Relaxed structures: CdI2

In CdI2, one I atom in 24 (site 2 of 8) was replaced by S, Se or Te. All runs used one cell of 36 atoms, in which the atoms and the lattice relaxed.

CdI2 (P3m1), relaxed in r2SCAN+D3(BJ):
{"group": "P3m1", "cell": {"a": 4.256, "c": 27.701}, "sites": [["Cd", "1a", 0, 0, 0.0001], ["Cd", "1a", 0, 0, 0.2501], ["Cd", "1a", 0, 0, 0.5001], ["Cd", "1c", "2/3", "1/3", 0.7501], ["I", "1a", 0, 0, 0.6881], ["I", "1b", "1/3", "2/3", 0.0621], ["I", "1b", "1/3", "2/3", 0.3122], ["I", "1b", "1/3", "2/3", 0.5622], ["I", "1b", "1/3", "2/3", 0.8121], ["I", "1c", "2/3", "1/3", 0.1881], ["I", "1c", "2/3", "1/3", 0.4381], ["I", "1c", "2/3", "1/3", 0.9381]]}

CdI2 (P3m1), relaxed in HSE06+D3(BJ):
{"group": "P3m1", "cell": {"a": 4.2, "c": 26.807}, "sites": [["Cd", "1a", 0, 0, 0.5], ["Cd", "1a", 0, 0, 0.7499], ["Cd", "1a", 0, 0, 0.9998], ["Cd", "1c", "2/3", "1/3", 0.2499], ["I", "1a", 0, 0, 0.3138], ["I", "1b", "1/3", "2/3", 0.186], ["I", "1b", "1/3", "2/3", 0.4361], ["I", "1b", "1/3", "2/3", 0.686], ["I", "1b", "1/3", "2/3", 0.9359], ["I", "1c", "2/3", "1/3", 0.0636], ["I", "1c", "2/3", "1/3", 0.5639], ["I", "1c", "2/3", "1/3", 0.8138]]}

S substituting for I (site 2 of 8) in CdI2 (P3m1), 1 in 24, spin-polarized, relaxed in r2SCAN+D3(BJ):
{"group": "P31m", "cell": {"a": 7.36, "c": 27.551}, "sites": [["Cd", "1a", 0, 0, 0.2497], ["Cd", "2b", "1/3", "2/3", 0.2499], ["Cd", "3c", 0, 0.3276, 0.7537], ["Cd", "3c", 0, 0.3325, 0.9983], ["Cd", "3c", 0, 0.3331, 0.5014], ["I", "1a", 0, 0, 0.0613], ["I", "1a", 0, 0, 0.5639], ["I", "2b", "1/3", "2/3", 0.0605], ["I", "2b", "1/3", "2/3", 0.5638], ["I", "2b", "1/3", "2/3", 0.8149], ["I", "3c", 0, 0.3332, 0.3122], ["I", "3c", 0, 0.6588, 0.6894], ["I", "3c", 0, 0.6665, 0.1873], ["I", "3c", 0, 0.6666, 0.4389], ["I", "3c", 0, 0.6693, 0.9358], ["S", "1a", 0, 0, 0.7915]]}

S substituting for I (site 2 of 8) in CdI2 (P3m1), 1 in 24, spin-polarized, relaxed in rVV10:
{"group": "P31m", "cell": {"a": 7.464, "c": 26.944}, "sites": [["Cd", "1a", 0, 0, 0.7507], ["Cd", "2b", "1/3", "2/3", 0.7504], ["Cd", "3c", 0, 0.6675, 0.4975], ["Cd", "3c", 0, 0.6679, 0.0034], ["Cd", "3c", 0, 0.6798, 0.2448], ["I", "1a", 0, 0, 0.4325], ["I", "1a", 0, 0, 0.9374], ["I", "2b", "1/3", "2/3", 0.183], ["I", "2b", "1/3", "2/3", 0.4327], ["I", "2b", "1/3", "2/3", 0.9388], ["I", "3c", 0, 0.3282, 0.0683], ["I", "3c", 0, 0.3338, 0.5627], ["I", "3c", 0, 0.3338, 0.8156], ["I", "3c", 0, 0.343, 0.3123], ["I", "3c", 0, 0.667, 0.6855], ["S", "1a", 0, 0, 0.203]]}

S substituting for I (site 2 of 8) in CdI2 (P3m1), 1 in 24, spin-polarized, relaxed in HSE06+D3(BJ):
{"group": "P31m", "cell": {"a": 7.269, "c": 26.633}, "sites": [["Cd", "1a", 0, 0, 0.2496], ["Cd", "2b", "1/3", "2/3", 0.2498], ["Cd", "3c", 0, 0.3287, 0.754], ["Cd", "3c", 0, 0.3327, 0.9978], ["Cd", "3c", 0, 0.333, 0.5017], ["I", "1a", 0, 0, 0.0628], ["I", "1a", 0, 0, 0.5661], ["I", "2b", "1/3", "2/3", 0.0618], ["I", "2b", "1/3", "2/3", 0.5659], ["I", "2b", "1/3", "2/3", 0.8168], ["I", "3c", 0, 0.3332, 0.314], ["I", "3c", 0, 0.661, 0.6881], ["I", "3c", 0, 0.6664, 0.1853], ["I", "3c", 0, 0.6666, 0.4372], ["I", "3c", 0, 0.671, 0.9333], ["S", "1a", 0, 0, 0.7945]]}

Se substituting for I (site 2 of 8) in CdI2 (P3m1), 1 in 24, spin-polarized, relaxed in r2SCAN+D3(BJ):
{"group": "P31m", "cell": {"a": 7.375, "c": 27.512}, "sites": [["Cd", "1a", 0, 0, 0.7505], ["Cd", "2b", "1/3", "2/3", 0.7504], ["Cd", "3c", 0, 0.6661, 0.2465], ["Cd", "3c", 0, 0.6669, 0.4986], ["Cd", "3c", 0, 0.6676, 0.002], ["I", "1a", 0, 0, 0.4362], ["I", "1a", 0, 0, 0.939], ["I", "2b", "1/3", "2/3", 0.1846], ["I", "2b", "1/3", "2/3", 0.4364], ["I", "2b", "1/3", "2/3", 0.9399], ["I", "3c", 0, 0.3304, 0.0644], ["I", "3c", 0, 0.3333, 0.5611], ["I", "3c", 0, 0.3335, 0.8128], ["I", "3c", 0, 0.3396, 0.3106], ["I", "3c", 0, 0.6668, 0.688], ["Se", "1a", 0, 0, 0.2038]]}

Se substituting for I (site 2 of 8) in CdI2 (P3m1), 1 in 24, spin-polarized, relaxed in rVV10:
{"group": "P31m", "cell": {"a": 7.48, "c": 26.921}, "sites": [["Cd", "1a", 0, 0, 0.7508], ["Cd", "2b", "1/3", "2/3", 0.7505], ["Cd", "3c", 0, 0.6673, 0.4977], ["Cd", "3c", 0, 0.6682, 0.0034], ["Cd", "3c", 0, 0.6729, 0.2453], ["I", "1a", 0, 0, 0.4329], ["I", "1a", 0, 0, 0.9374], ["I", "2b", "1/3", "2/3", 0.1826], ["I", "2b", "1/3", "2/3", 0.4331], ["I", "2b", "1/3", "2/3", 0.939], ["I", "3c", 0, 0.328, 0.0683], ["I", "3c", 0, 0.3336, 0.5629], ["I", "3c", 0, 0.3339, 0.8157], ["I", "3c", 0, 0.3418, 0.3125], ["I", "3c", 0, 0.667, 0.6858], ["Se", "1a", 0, 0, 0.1983]]}

Se substituting for I (site 2 of 8) in CdI2 (P3m1), 1 in 24, spin-polarized, relaxed in HSE06+D3(BJ):
{"group": "P31m", "cell": {"a": 7.284, "c": 26.589}, "sites": [["Cd", "1a", 0, 0, 0.7505], ["Cd", "2b", "1/3", "2/3", 0.7503], ["Cd", "3c", 0, 0.6654, 0.2462], ["Cd", "3c", 0, 0.6669, 0.4984], ["Cd", "3c", 0, 0.6675, 0.0024], ["I", "1a", 0, 0, 0.4341], ["I", "1a", 0, 0, 0.9374], ["I", "2b", "1/3", "2/3", 0.1827], ["I", "2b", "1/3", "2/3", 0.4343], ["I", "2b", "1/3", "2/3", 0.9386], ["I", "3c", 0, 0.3288, 0.0668], ["I", "3c", 0, 0.3333, 0.5629], ["I", "3c", 0, 0.3336, 0.8148], ["I", "3c", 0, 0.3376, 0.312], ["I", "3c", 0, 0.6669, 0.6862], ["Se", "1a", 0, 0, 0.2008]]}

Te substituting for I (site 2 of 8) in CdI2 (P3m1), 1 in 24, spin-polarized, relaxed in r2SCAN+D3(BJ):
{"group": "P31m", "cell": {"a": 7.402, "c": 27.456}, "sites": [["Cd", "1a", 0, 0, 0.7505], ["Cd", "2b", "1/3", "2/3", 0.7504], ["Cd", "3c", 0, 0.6575, 0.247], ["Cd", "3c", 0, 0.6668, 0.4991], ["Cd", "3c", 0, 0.668, 0.0018], ["I", "1a", 0, 0, 0.4368], ["I", "1a", 0, 0, 0.9389], ["I", "2b", "1/3", "2/3", 0.1841], ["I", "2b", "1/3", "2/3", 0.437], ["I", "2b", "1/3", "2/3", 0.94], ["I", "3c", 0, 0.3303, 0.0642], ["I", "3c", 0, 0.3332, 0.5615], ["I", "3c", 0, 0.3335, 0.8129], ["I", "3c", 0, 0.3385, 0.3111], ["I", "3c", 0, 0.6668, 0.6883], ["Te", "1a", 0, 0, 0.197]]}

Te substituting for I (site 2 of 8) in CdI2 (P3m1), 1 in 24, spin-polarized, relaxed in rVV10:
{"group": "P31m", "cell": {"a": 7.494, "c": 26.964}, "sites": [["Cd", "1a", 0, 0, 0.7505], ["Cd", "2b", "1/3", "2/3", 0.7503], ["Cd", "3c", 0, 0.6668, 0.2472], ["Cd", "3c", 0, 0.6671, 0.4987], ["Cd", "3c", 0, 0.6682, 0.0022], ["I", "1a", 0, 0, 0.434], ["I", "1a", 0, 0, 0.9368], ["I", "2b", "1/3", "2/3", 0.1827], ["I", "2b", "1/3", "2/3", 0.4344], ["I", "2b", "1/3", "2/3", 0.9381], ["I", "3c", 0, 0.3294, 0.067], ["I", "3c", 0, 0.3333, 0.5636], ["I", "3c", 0, 0.3337, 0.8152], ["I", "3c", 0, 0.3418, 0.3137], ["I", "3c", 0, 0.6669, 0.6859], ["Te", "1a", 0, 0, 0.191]]}

Te substituting for I (site 2 of 8) in CdI2 (P3m1), 1 in 24, spin-polarized, relaxed in HSE06+D3(BJ):
{"group": "P31m", "cell": {"a": 7.308, "c": 26.529}, "sites": [["Cd", "1a", 0, 0, 0.2492], ["Cd", "2b", "1/3", "2/3", 0.2495], ["Cd", "3c", 0, 0.332, 0.9975], ["Cd", "3c", 0, 0.3333, 0.5014], ["Cd", "3c", 0, 0.342, 0.7533], ["I", "1a", 0, 0, 0.0625], ["I", "1a", 0, 0, 0.5655], ["I", "2b", "1/3", "2/3", 0.0611], ["I", "2b", "1/3", "2/3", 0.5653], ["I", "2b", "1/3", "2/3", 0.8177], ["I", "3c", 0, 0.3331, 0.3135], ["I", "3c", 0, 0.6638, 0.6876], ["I", "3c", 0, 0.6663, 0.185], ["I", "3c", 0, 0.6668, 0.4369], ["I", "3c", 0, 0.6711, 0.9331], ["Te", "1a", 0, 0, 0.8066]]}
